Relaxed structures: Hf2RhNiCu2Al2

In Hf2RhNiCu2Al2, one Rh atom in 4 was replaced by Ru or Pd. All runs used one cell of 32 atoms, in which the atoms and the lattice relaxed.

Hf2RhNiCu2Al2 (P-4m2), relaxed in PBEsol:
{"group": "P-4m2", "cell": {"a": 4.339, "c": 6.161}, "sites": [["Al", "2g", 0, 0.5, 0.7522], ["Cu", "1b", 0.5, 0.5, 0], ["Cu", "1d", 0, 0, 0.5], ["Hf", "2g", 0, 0.5, 0.2416], ["Ni", "1a", 0, 0, 0], ["Rh", "1c", 0.5, 0.5, 0.5]]}

Hf2RhNiCu2Al2 (P-4m2), relaxed in r2SCAN+rVV10+SOC:
{"group": "P-4m2", "cell": {"a": 4.341, "c": 6.163}, "sites": [["Al", "2g", 0, 0.5, 0.7523], ["Cu", "1b", 0.5, 0.5, 0], ["Cu", "1d", 0, 0, 0.5], ["Hf", "2g", 0, 0.5, 0.2414], ["Ni", "1a", 0, 0, 0], ["Rh", "1c", 0.5, 0.5, 0.5]]}

Hf2RhNiCu2Al2 (P-4m2), relaxed in HSE06:
{"group": "P-4m2", "cell": {"a": 4.374, "c": 6.189}, "sites": [["Al", "2g", 0, 0.5, 0.7518], ["Cu", "1b", 0.5, 0.5, 0], ["Cu", "1d", 0, 0, 0.5], ["Hf", "2g", 0, 0.5, 0.2428], ["Ni", "1a", 0, 0, 0], ["Rh", "1c", 0.5, 0.5, 0.5]]}

Ru substituting for Rh in Hf2RhNiCu2Al2 (P-4m2), 1 in 4, relaxed in r2SCAN:
{"group": "I-4m2", "cell": {"a": 8.709, "c": 12.371}, "sites": [["Al", "8i", 0, 0.2504, 0.624], ["Al", "8i", 0, 0.2509, 0.1244], ["Cu", "2a", 0, 0, 0], ["Cu", "2b", 0, 0, 0.5], ["Cu", "4f", 0, 0.5, 0.0016], ["Cu", "8h", 0.2476, 0.2524, 0.25], ["Hf", "8i", 0, 0.2498, 0.8791], ["Hf", "8i", 0, 0.2501, 0.3792], ["Ni", "8g", 0.2492, 0.2492, 0], ["Rh", "2d", 0, 0.5, 0.75], ["Rh", "4e", 0, 0, 0.2504], ["Ru", "2c", 0, 0.5, 0.25]]}

Ru substituting for Rh in Hf2RhNiCu2Al2 (P-4m2), 1 in 4, relaxed in PBEsol:
{"group": "I-4m2", "cell": {"a": 8.675, "c": 12.326}, "sites": [["Al", "8i", 0, 0.2503, 0.624], ["Al", "8i", 0, 0.2507, 0.1244], ["Cu", "2a", 0, 0, 0], ["Cu", "2b", 0, 0, 0.5], ["Cu", "4f", 0, 0.5, 0.0013], ["Cu", "8h", 0.2478, 0.2522, 0.25], ["Hf", "8i", 0, 0.2497, 0.8791], ["Hf", "8i", 0, 0.2502, 0.3792], ["Ni", "8g", 0.2493, 0.2493, 0], ["Rh", "2d", 0, 0.5, 0.75], ["Rh", "4e", 0, 0, 0.2504], ["Ru", "2c", 0, 0.5, 0.25]]}

Ru substituting for Rh in Hf2RhNiCu2Al2 (P-4m2), 1 in 4, relaxed in r2SCAN+rVV10+SOC:
{"group": "I-4m2", "cell": {"a": 8.679, "c": 12.333}, "sites": [["Al", "8i", 0, 0.2504, 0.624], ["Al", "8i", 0, 0.2508, 0.1244], ["Cu", "2a", 0, 0, 0], ["Cu", "2b", 0, 0, 0.5], ["Cu", "4f", 0, 0.5, 0.0015], ["Cu", "8h", 0.2476, 0.2524, 0.25], ["Hf", "8i", 0, 0.2497, 0.8791], ["Hf", "8i", 0, 0.2501, 0.3793], ["Ni", "8g", 0.2492, 0.2492, 0], ["Rh", "2d", 0, 0.5, 0.75], ["Rh", "4e", 0, 0, 0.2505], ["Ru", "2c", 0, 0.5, 0.25]]}

Ru substituting for Rh in Hf2RhNiCu2Al2 (P-4m2), 1 in 4, relaxed in HSE06:
{"group": "I-4m2", "cell": {"a": 8.745, "c": 12.388}, "sites": [["Al", "8i", 0, 0.2505, 0.6243], ["Al", "8i", 0, 0.2513, 0.1248], ["Cu", "2a", 0, 0, 0], ["Cu", "2b", 0, 0, 0.5], ["Cu", "4f", 0, 0.5, 0.0014], ["Cu", "8h", 0.2468, 0.2532, 0.25], ["Hf", "8i", 0, 0.2495, 0.8782], ["Hf", "8i", 0, 0.2504, 0.3788], ["Ni", "8g", 0.2488, 0.2488, 0], ["Rh", "2d", 0, 0.5, 0.75], ["Rh", "4e", 0, 0, 0.2511], ["Ru", "2c", 0, 0.5, 0.25]]}

Pd substituting for Rh in Hf2RhNiCu2Al2 (P-4m2), 1 in 4, relaxed in r2SCAN:
{"group": "I-4m2", "cell": {"a": 8.721, "c": 12.375}, "sites": [["Al", "8i", 0, 0.2486, 0.123], ["Al", "8i", 0, 0.25, 0.624], ["Cu", "2a", 0, 0, 0], ["Cu", "2b", 0, 0, 0.5], ["Cu", "4f", 0, 0.5, 0.501], ["Cu", "8h", 0.2492, 0.2508, 0.75], ["Hf", "8i", 0, 0.2486, 0.3804], ["Hf", "8i", 0, 0.25, 0.879], ["Ni", "8g", 0.2491, 0.2491, 0.5], ["Pd", "2c", 0, 0.5, 0.25], ["Rh", "2d", 0, 0.5, 0.75], ["Rh", "4e", 0, 0, 0.2509]]}

Pd substituting for Rh in Hf2RhNiCu2Al2 (P-4m2), 1 in 4, relaxed in PBEsol:
{"group": "I-4m2", "cell": {"a": 8.688, "c": 12.33}, "sites": [["Al", "8i", 0, 0.2487, 0.1231], ["Al", "8i", 0, 0.2501, 0.624], ["Cu", "2a", 0, 0, 0], ["Cu", "2b", 0, 0, 0.5], ["Cu", "4f", 0, 0.5, 0.5009], ["Cu", "8h", 0.2492, 0.2508, 0.75], ["Hf", "8i", 0, 0.2486, 0.3803], ["Hf", "8i", 0, 0.25, 0.879], ["Ni", "8g", 0.2492, 0.2492, 0.5], ["Pd", "2c", 0, 0.5, 0.25], ["Rh", "2d", 0, 0.5, 0.75], ["Rh", "4e", 0, 0, 0.2508]]}

Pd substituting for Rh in Hf2RhNiCu2Al2 (P-4m2), 1 in 4, relaxed in r2SCAN+rVV10+SOC:
{"group": "I-4m2", "cell": {"a": 8.692, "c": 12.336}, "sites": [["Al", "8i", 0, 0.2487, 0.123], ["Al", "8i", 0, 0.25, 0.624], ["Cu", "2a", 0, 0, 0], ["Cu", "2b", 0, 0, 0.5], ["Cu", "4f", 0, 0.5, 0.5011], ["Cu", "8h", 0.2493, 0.2507, 0.75], ["Hf", "8i", 0, 0.2487, 0.3805], ["Hf", "8i", 0, 0.2499, 0.8791], ["Ni", "8g", 0.2492, 0.2492, 0.5], ["Pd", "2c", 0, 0.5, 0.25], ["Rh", "2d", 0, 0.5, 0.75], ["Rh", "4e", 0, 0, 0.251]]}

Pd substituting for Rh in Hf2RhNiCu2Al2 (P-4m2), 1 in 4, relaxed in HSE06:
{"group": "I-4m2", "cell": {"a": 8.757, "c": 12.395}, "sites": [["Al", "8i", 0, 0.2486, 0.123], ["Al", "8i", 0, 0.2499, 0.6243], ["Cu", "2a", 0, 0, 0], ["Cu", "2b", 0, 0, 0.5], ["Cu", "4f", 0, 0.5, 0.5013], ["Cu", "8h", 0.2496, 0.2504, 0.75], ["Hf", "8i", 0, 0.2481, 0.3802], ["Hf", "8i", 0, 0.25, 0.8782], ["Ni", "8g", 0.249, 0.249, 0.5], ["Pd", "2c", 0, 0.5, 0.25], ["Rh", "2d", 0, 0.5, 0.75], ["Rh", "4e", 0, 0, 0.2509]]}
